Relaxed structures: MnFe2Ni2

A uniaxial stress strained MnFe2Ni2 along [001]. Positive strain is tensile. The atoms and the rest of the lattice relaxed, so that the only stress is the imposed one.

MnFe2Ni2 (P4/mmm), -0.75% uniaxial strain along [001], spin-polarized, relaxed in PBE (VASP) (doubtful):
{"group": "P4/mmm", "cell": {"a": 2.509, "c": 17.843}, "sites": [["Fe", "2g", 0, 0, 0.0996], ["Fe", "2g", 0, 0, 0.2996], ["Mn", "1b", 0, 0, 0.5], ["Mn", "1c", 0.5, 0.5, 0], ["Ni", "2h", 0.5, 0.5, 0.1993], ["Ni", "2h", 0.5, 0.5, 0.3999]]}

MnFe2Ni2 (P4/mmm), -1.5% uniaxial strain along [001], spin-polarized, relaxed in PBE (VASP) (doubtful):
{"group": "P4/mmm", "cell": {"a": 2.516, "c": 17.708}, "sites": [["Fe", "2g", 0, 0, 0.0996], ["Fe", "2g", 0, 0, 0.2995], ["Mn", "1b", 0, 0, 0.5], ["Mn", "1c", 0.5, 0.5, 0], ["Ni", "2h", 0.5, 0.5, 0.1993], ["Ni", "2h", 0.5, 0.5, 0.3998]]}

MnFe2Ni2 (P4/mmm), -2.25% uniaxial strain along [001], spin-polarized, relaxed in PBE (VASP) (doubtful):
{"group": "P4/mmm", "cell": {"a": 2.545, "c": 17.573}, "sites": [["Fe", "2g", 0, 0, 0.0995], ["Fe", "2g", 0, 0, 0.2991], ["Mn", "1b", 0, 0, 0.5], ["Mn", "1c", 0.5, 0.5, 0], ["Ni", "2h", 0.5, 0.5, 0.1992], ["Ni", "2h", 0.5, 0.5, 0.3984]]}

MnFe2Ni2 (P4/mmm), -2.25% uniaxial strain along [001], other dimensions held, spin-polarized, relaxed in PBE (VASP) (doubtful):
{"group": "P4/mmm", "cell": {"a": 2.499, "c": 17.573}, "sites": [["Fe", "2g", 0, 0, 0.0993], ["Fe", "2g", 0, 0, 0.2995], ["Mn", "1b", 0, 0, 0.5], ["Mn", "1c", 0.5, 0.5, 0], ["Ni", "2h", 0.5, 0.5, 0.1992], ["Ni", "2h", 0.5, 0.5, 0.4002]]}
